Hf6ZrTaN8 (Fmm2)

The starting structure is that of HfN (P6_3/mmc), with 1/8 of the Hf replaced by Zr and 1/8 of the Hf replaced by Ta in one ordered arrangement.

How was it computed?
Structure relaxed by PBEsol in the program VASP. Relaxed separately: the machine-learned potential MACE-MPA-0.

Computing times, on virtual CPUs of a shared server
Method | k-points | One run
PBEsol (VASP) | 7×7×7 | 4.5 min on 8 CPUs
MACE-MPA-0 | n/a | under 1 s on 1 CPU
One run is the wall time to compute the 16-atom cell from scratch, at fixed geometry with those k-points, plus any analysis of its bands, orbitals and charges, which differs between methods.

The density of states is a broadened average over interpolated bands, and can be 20% or more from the value at the Fermi level itself.

Where are the atoms?
data_Hf6ZrTaN8
_symmetry_space_group_name_H-M 'Fmm2'
_symmetry_Int_Tables_number 42
_cell_length_a 6.212
_cell_length_b 10.782
_cell_length_c 10.759
_cell_angle_alpha 90
_cell_angle_beta 90
_cell_angle_gamma 90
loop_
_atom_site_label
_atom_site_fract_x
_atom_site_fract_y
_atom_site_fract_z
N1 0.2434 0.1246 0.1251
N2 0 0.3738 0.377
N3 0 0.1236 0.3727
Zr1 0 0 0.7089
Hf1 0 0.2516 0.0417
Hf2 0.2514 0 0.458
Hf3 0.25 0.25 0.2918
Ta1 0 0 0.208

What does the calculation predict?
Formation energy (eV/atom): PBEsol gives −1.859, MACE-MPA-0 gives −1.683
Volume per atom (Å³): PBEsol gives 11.26, MACE-MPA-0 gives 11.57
Bulk modulus (GPa): MACE-MPA-0 gives 272
Density of states within 0.4 eV of E_F (states/eV per atom): PBEsol gives 0.26

It has no band gap in PBEsol.

What is known of its stability?
At 0 K, MACE-MPA-0 finds no imaginary vibration in a supercell of 64 atoms.